Na2LiTaSSe3 (Cm)

Na2LiTaSSe3 was built from Li3TaSSe3 (R3m) by replacing 66.7% of the Li by Na in an ordered pattern.

r2SCAN: meta-GGA DFT (our DFT code), gave the structure
HSE06: hybrid DFT (our DFT code), at the r2SCAN geometry
PBEsol: plane-wave DFT (our DFT code), relaxed for itself

Computing times, on virtual CPUs of a shared AMD EPYC server
Method | k-points | One run
r2SCAN (our DFT code) | 4×4×4 | 93 s on 1 CPU
PBEsol (our DFT code) | 4×4×4 | 54 s on 1 CPU
SCAN (GPAW) | 4×4×4 | not given
sX-LDA (VASP) | 2×2×2 | not given
HSE06 (our DFT code) | 2×2×2 | 49 s on 1 CPU
One run is the wall time to compute the 8-atom cell from scratch, at fixed geometry with those k-points, plus any analysis of its bands, orbitals and charges, which differs between methods.

The formation energy's elemental references include the S8 molecule.

data_Na2LiTaSSe3
_symmetry_space_group_name_H-M 'Cm'
_symmetry_Int_Tables_number 8
_cell_length_a 10.063
_cell_length_b 9.867
_cell_length_c 6.26
_cell_angle_alpha 90
_cell_angle_beta 92.76
_cell_angle_gamma 90
loop_
_atom_site_label
_atom_site_fract_x
_atom_site_fract_y
_atom_site_fract_z
Na1 0.0795 0.248 0.1638
Li1 0.8339 0 0.6742
S1 0.0098 0 0.9634
Se1 0.3352 0.3027 0.3965
Se2 0.6356 0 0.9324
Ta1 0.8306 0 0.1703

Property | r2SCAN | HSE06 | PBEsol
Band gap (eV) | 3.06 | 3.64 | 2.71
Formation energy (eV/atom) | −1.198 | n/a | −0.973
Volume per atom (Å³) | 38.80 | n/a | 38.24
Mean static permittivity | 3.5 | n/a | 3.7
Bulk modulus (GPa) | n/a | n/a | 9
Harmonic-mean electron mass (m_e) | 1.688 | n/a | 1.639

In r2SCAN the gap is indirect; the valence edge is mainly Se p; the conduction edge is mainly Ta d.

At 0 K, r2SCAN finds no imaginary vibration at the zone centre. Its r2SCAN energy of mixing from Li3TaSSe3 and Na3TaSSe3 in the R3m structure is −3 meV/atom.